Relaxed structures: Hf4NbN4

One point defect at a time was put into Hf4NbN4: Hf-on-Nb antisite; N interstitial; H interstitial. The perfect cell has 36 atoms. Its lattice was held, and the atoms relaxed.

A neutral Hf-on-Nb antisite in Hf4NbN4 (I4/m), 36-atom cell, relaxed in r2SCAN:
{"group": "I4/m", "cell": {"a": 9.969, "c": 9.102}, "sites": [["Hf", "2a", 0, 0, 0], ["Hf", "8h", 0.099, 0.6995, 0], ["Hf", "8h", 0.0993, 0.701, 0.5], ["Hf", "16i", 0.0997, 0.2036, 0.2517], ["N", "8h", 0.102, 0.2002, 0], ["N", "8h", 0.1025, 0.201, 0.5], ["N", "16i", 0.1023, 0.7025, 0.2501], ["Nb", "2b", 0, 0, 0.5], ["Nb", "4d", 0, 0.5, 0.25]]}

A neutral Hf-on-Nb antisite in Hf4NbN4 (I4/m), 36-atom cell, relaxed in PBEsol:
{"group": "I4/m", "cell": {"a": 9.908, "c": 9.057}, "sites": [["Hf", "2a", 0, 0, 0], ["Hf", "8h", 0.0993, 0.7027, 0.5], ["Hf", "8h", 0.0994, 0.7013, 0], ["Hf", "16i", 0.1001, 0.2044, 0.2512], ["N", "8h", 0.1016, 0.2002, 0], ["N", "8h", 0.1018, 0.2, 0.5], ["N", "16i", 0.1012, 0.701, 0.2501], ["Nb", "2b", 0, 0, 0.5], ["Nb", "4d", 0, 0.5, 0.25]]}

A neutral N interstitial in Hf4NbN4 (I4/m), 36-atom cell, relaxed in r2SCAN:
{"group": "I4/m", "cell": {"a": 9.969, "c": 9.102}, "sites": [["Hf", "8h", 0.099, 0.1984, 0], ["Hf", "8h", 0.0999, 0.2011, 0.5], ["Hf", "16i", 0.099, 0.6994, 0.2495], ["N", "2b", 0, 0, 0.5], ["N", "8h", 0.1014, 0.7015, 0], ["N", "8h", 0.1014, 0.7041, 0.5], ["N", "16i", 0.1027, 0.2019, 0.2528], ["Nb", "4c", 0, 0.5, 0], ["Nb", "4e", 0, 0, 0.2413]]}

A neutral N interstitial in Hf4NbN4 (I4/m), 36-atom cell, relaxed in PBEsol:
{"group": "I4/m", "cell": {"a": 9.908, "c": 9.057}, "sites": [["Hf", "8h", 0.0998, 0.2009, 0], ["Hf", "8h", 0.1001, 0.2019, 0.5], ["Hf", "16i", 0.0995, 0.7015, 0.2493], ["N", "2b", 0, 0, 0.5], ["N", "8h", 0.0997, 0.7007, 0], ["N", "8h", 0.1008, 0.702, 0.5], ["N", "16i", 0.1019, 0.2013, 0.2517], ["Nb", "4c", 0, 0.5, 0], ["Nb", "4e", 0, 0, 0.2486]]}

A neutral H interstitial in Hf4NbN4 (I4/m), 36-atom cell, relaxed in r2SCAN:
{"group": "I4/m", "cell": {"a": 9.969, "c": 9.102}, "sites": [["H", "2b", 0, 0, 0.5], ["Hf", "8h", 0.0993, 0.2006, 0], ["Hf", "8h", 0.0997, 0.2013, 0.5], ["Hf", "16i", 0.0995, 0.7003, 0.2499], ["N", "8h", 0.1017, 0.7024, 0], ["N", "8h", 0.1027, 0.7014, 0.5], ["N", "16i", 0.1025, 0.202, 0.2499], ["Nb", "4c", 0, 0.5, 0], ["Nb", "4e", 0, 0, 0.2546]]}

A neutral H interstitial in Hf4NbN4 (I4/m), 36-atom cell, relaxed in PBEsol:
{"group": "I4/m", "cell": {"a": 9.908, "c": 9.057}, "sites": [["H", "2b", 0, 0, 0.5], ["Hf", "8h", 0.0997, 0.2019, 0], ["Hf", "8h", 0.1002, 0.2028, 0.5], ["Hf", "16i", 0.0999, 0.7019, 0.2498], ["N", "8h", 0.1007, 0.701, 0], ["N", "8h", 0.1016, 0.7001, 0.5], ["N", "16i", 0.1015, 0.2008, 0.25], ["Nb", "4c", 0, 0.5, 0], ["Nb", "4e", 0, 0, 0.254]]}
